Relaxed structures: MoReS2Se2

In MoReS2Se2, every Mo atom was replaced by Hf or W. Each began in the structure of MoReS2Se2, and the atoms and the lattice relaxed within its symmetry.

HfReS2Se2 (P3m1), unstable to distortion according to a learned potential, relaxed in PBE+D3(BJ) (GPAW):
{"group": "P3m1", "cell": {"a": 3.43, "c": 12.067}, "sites": [["Hf", "1a", 0, 0, 0.2428], ["Re", "1c", "2/3", "1/3", 0.7463], ["S", "1a", 0, 0, 0.6318], ["S", "1c", "2/3", "1/3", 0.1129], ["Se", "1a", 0, 0, 0.8775], ["Se", "1c", "2/3", "1/3", 0.3887]]}

HfReS2Se2 (P3m1), held on the lattice of MoReS2Se2, relaxed in PBE+D3(BJ) (GPAW):
{"group": "P3m1", "cell": {"a": 3.183, "c": 12.362}, "sites": [["Hf", "1a", 0, 0, 0.239], ["Re", "1c", "2/3", "1/3", 0.7459], ["S", "1a", 0, 0, 0.6248], ["S", "1c", "2/3", "1/3", 0.1057], ["Se", "1a", 0, 0, 0.8895], ["Se", "1c", "2/3", "1/3", 0.3952]]}
